Relaxed structures: ZrTiN2

One point defect at a time was put into ZrTiN2: N vacancy; Ti vacancy. The perfect cell has 36 atoms. Its lattice was held, and the atoms relaxed.

A neutral N vacancy in ZrTiN2 (P-6m2), 36-atom cell, relaxed in PBEsol (Quantum ESPRESSO):
{"group": "R3m", "cell": {"a": 9.138, "c": 15.757}, "sites": [["N", "3a", 0, 0, 0.0242], ["N", "3a", 0, 0, 0.2081], ["N", "3a", 0, 0, 0.5284], ["N", "3a", 0, 0, 0.689], ["N", "3a", 0, 0, 0.8653], ["N", "18c", 0.0001, 0.3331, 0.0234], ["N", "18c", 0.0012, 0.3334, 0.5321], ["Ti", "9b", 0.1037, 0.5518, 0.9417], ["Ti", "9b", 0.1097, 0.5549, 0.2769], ["Ti", "9b", 0.1106, 0.5553, 0.6117], ["Zr", "9b", 0.2206, 0.4412, 0.1122], ["Zr", "9b", 0.2218, 0.1109, 0.1124], ["Zr", "9b", 0.222, 0.444, 0.4435]]}

A neutral Ti vacancy in ZrTiN2 (P-6m2), 36-atom cell, relaxed in PBEsol (Quantum ESPRESSO):
{"group": "R3m", "cell": {"a": 9.138, "c": 15.757}, "sites": [["N", "9b", 0.2149, 0.4297, 0.804], ["N", "9b", 0.2149, 0.4299, 0.6416], ["N", "9b", 0.2207, 0.4413, 0.1331], ["N", "9b", 0.2214, 0.1107, 0.8018], ["N", "9b", 0.2215, 0.443, 0.9768], ["N", "9b", 0.2221, 0.4443, 0.3089], ["Ti", "3a", 0, 0, 0.3867], ["Ti", "3a", 0, 0, 0.7236], ["Ti", "18c", 0.0009, 0.3393, 0.3893], ["Zr", "9b", 0.1089, 0.2177, 0.8938], ["Zr", "9b", 0.1093, 0.2186, 0.2187], ["Zr", "9b", 0.1096, 0.2193, 0.5541]]}
